Relaxed structures: CoNbO4

Films of CoNbO4 were cut with (001) or (100) faces. Each has the bulk's composition, and bare surfaces. The in-plane lattice was held at the bulk's, and all atoms relaxed.

The (001) surface of CoNbO4 (C2/m), 12.2 Å film, relaxed in PBEsol (VASP):
24
Lattice="3.7756 0 0 -1.8878 6.043 0 0 0 23.5414" pbc="T T F"
O 1.888 3.174 6.525
O 0 0.963 6.553
O 0 4.739 6.682
Co 0 2.808 6.783
Nb 1.888 5.253 7.111
O 0 2.718 8.553
O 1.888 5.315 8.887
Nb 0 2.772 10.349
O 1.888 3.293 10.575
Co 1.888 5.199 10.718
O 0 0.997 10.935
O 0 4.867 10.935
O 0 2.929 12.606
O 1.888 5.102 12.606
Co 0 4.77 12.823
O 1.888 0.633 12.967
Nb 0 1.154 13.192
O 0 4.654 14.654
O 0 1.208 14.989
Nb 0 4.716 16.43
Co 0 1.118 16.758
O 1.888 5.23 16.859
O 1.888 0.752 17.017
O 0 2.963 16.989
